Trigonal CsRbSrSe2O8 from first principles

This crystal was built from Rb2SrSe2O8 (R-3m) by replacing 50% of the Rb by Cs in an ordered pattern.

We optimised the atoms and lattice with plane-wave HSE06 in our DFT code, keeping the symmetry. For comparison we relaxed it with r2SCAN (our DFT code), the hybrid r2SCAN0+SOC (our DFT code) and the machine-learned potential MACE-MPA-0.

Computing times, on virtual CPUs of a shared AMD EPYC server
Method | k-points | One run
HSE06 (our DFT code) | 6×6×6 | 62 s on 8 CPUs
r2SCAN (our DFT code) | 6×6×6 | 93 s on 1 CPU
MS1 (VASP) | 6×6×6 | not given
SCAN (GPAW) | 6×6×6 | not given
r2SCAN0+SOC (our DFT code) | 3×3×3 | 4.1 min on 4 CPUs
MACE-MPA-0 | n/a | under 1 s on 1 CPU
One run is the wall time to compute the 13-atom cell from scratch, at fixed geometry with those k-points, plus any analysis of its bands, orbitals and charges, which differs between methods. Semilocal runs correct the energies, forces and stresses of r2SCAN0+SOC (our DFT code) for a coarse k-mesh, and a single run's time leaves them out.

r2SCAN0 is a global hybrid on r2SCAN. r2SCAN0 typically makes a semiconductor's gap 0.7 eV too wide.

data_CsRbSrSe2O8
_symmetry_space_group_name_H-M 'R3m'
_symmetry_Int_Tables_number 160
_cell_length_a 5.874
_cell_length_b 5.874
_cell_length_c 22.941
_cell_angle_alpha 90
_cell_angle_beta 90
_cell_angle_gamma 120
loop_
_atom_site_label
_atom_site_fract_x
_atom_site_fract_y
_atom_site_fract_z
O1 0 0 0.323
O2 0 0 0.6782
O3 0.0281 0.514 0.2503
O4 0.1808 0.3615 0.0842
Se1 0 0 0.3938
Se2 0 0 0.6073
Cs1 0 0 0.1981
Rb1 0 0 0.7962
Sr1 0 0 0.9999

Sr has 6 O at 2.65 to 2.67 Å.

At 0 K, HSE06 finds it unstable, with imaginary vibration at the zone centre (down to 51i cm⁻¹).

Band gap (eV): HSE06 gives 6.14, r2SCAN gives 4.82, r2SCAN0+SOC gives 7.56
Formation energy (eV/atom): HSE06 gives −1.565, r2SCAN gives −1.687, MACE-MPA-0 gives −1.676
Volume per atom (Å³): HSE06 gives 17.58, r2SCAN gives 17.12, r2SCAN0+SOC gives 16.89, MACE-MPA-0 gives 18.13
Harmonic-mean electron mass (m_e): r2SCAN gives 0.510